Relaxed structures: HfTa3C4

Hydrostatic pressure was applied to HfTa3C4. The atoms and the lattice relaxed at each pressure.

HfTa3C4 (Pm-3m), relaxed in vdW-DF-cx (SIESTA):
{"group": "Pm-3m", "cell": {"a": 4.489}, "sites": [["C", "1b", 0.5, 0.5, 0.5], ["C", "3d", 0, 0, 0.5], ["Hf", "1a", 0, 0, 0], ["Ta", "3c", 0, 0.5, 0.5]]}

HfTa3C4 (Pm-3m), at 2.5 GPa, relaxed in PBE (GPAW):
{"group": "Pm-3m", "cell": {"a": 4.504}, "sites": [["C", "1b", 0.5, 0.5, 0.5], ["C", "3d", 0, 0, 0.5], ["Hf", "1a", 0, 0, 0], ["Ta", "3c", 0, 0.5, 0.5]]}

HfTa3C4 (Pm-3m), at 2.5 GPa, relaxed in RPBE (VASP):
{"group": "Pm-3m", "cell": {"a": 4.522}, "sites": [["C", "1b", 0.5, 0.5, 0.5], ["C", "3d", 0, 0, 0.5], ["Hf", "1a", 0, 0, 0], ["Ta", "3c", 0, 0.5, 0.5]]}

HfTa3C4 (Pm-3m), at 2.5 GPa, relaxed in r2SCAN (VASP):
{"group": "Pm-3m", "cell": {"a": 4.491}, "sites": [["C", "1b", 0.5, 0.5, 0.5], ["C", "3d", 0, 0, 0.5], ["Hf", "1a", 0, 0, 0], ["Ta", "3c", 0, 0.5, 0.5]]}

HfTa3C4 (Pm-3m), at 5 GPa, relaxed in PBE (GPAW):
{"group": "Pm-3m", "cell": {"a": 4.493}, "sites": [["C", "1b", 0.5, 0.5, 0.5], ["C", "3d", 0, 0, 0.5], ["Hf", "1a", 0, 0, 0], ["Ta", "3c", 0, 0.5, 0.5]]}

HfTa3C4 (Pm-3m), at 5 GPa, relaxed in RPBE (VASP):
{"group": "Pm-3m", "cell": {"a": 4.51}, "sites": [["C", "1b", 0.5, 0.5, 0.5], ["C", "3d", 0, 0, 0.5], ["Hf", "1a", 0, 0, 0], ["Ta", "3c", 0, 0.5, 0.5]]}

HfTa3C4 (Pm-3m), at 5 GPa, relaxed in r2SCAN (VASP):
{"group": "Pm-3m", "cell": {"a": 4.48}, "sites": [["C", "1b", 0.5, 0.5, 0.5], ["C", "3d", 0, 0, 0.5], ["Hf", "1a", 0, 0, 0], ["Ta", "3c", 0, 0.5, 0.5]]}

HfTa3C4 (Pm-3m), at 7.5 GPa, relaxed in PBE (GPAW):
{"group": "Pm-3m", "cell": {"a": 4.481}, "sites": [["C", "1b", 0.5, 0.5, 0.5], ["C", "3d", 0, 0, 0.5], ["Hf", "1a", 0, 0, 0], ["Ta", "3c", 0, 0.5, 0.5]]}

HfTa3C4 (Pm-3m), at 7.5 GPa, relaxed in RPBE (VASP):
{"group": "Pm-3m", "cell": {"a": 4.498}, "sites": [["C", "1b", 0.5, 0.5, 0.5], ["C", "3d", 0, 0, 0.5], ["Hf", "1a", 0, 0, 0], ["Ta", "3c", 0, 0.5, 0.5]]}

HfTa3C4 (Pm-3m), at 7.5 GPa, relaxed in r2SCAN (VASP):
{"group": "Pm-3m", "cell": {"a": 4.469}, "sites": [["C", "1b", 0.5, 0.5, 0.5], ["C", "3d", 0, 0, 0.5], ["Hf", "1a", 0, 0, 0], ["Ta", "3c", 0, 0.5, 0.5]]}

HfTa3C4 (Pm-3m), at 7.5 GPa, relaxed in vdW-DF-cx (SIESTA):
{"group": "Pm-3m", "cell": {"a": 4.455}, "sites": [["C", "1b", 0.5, 0.5, 0.5], ["C", "3d", 0, 0, 0.5], ["Hf", "1a", 0, 0, 0], ["Ta", "3c", 0, 0.5, 0.5]]}
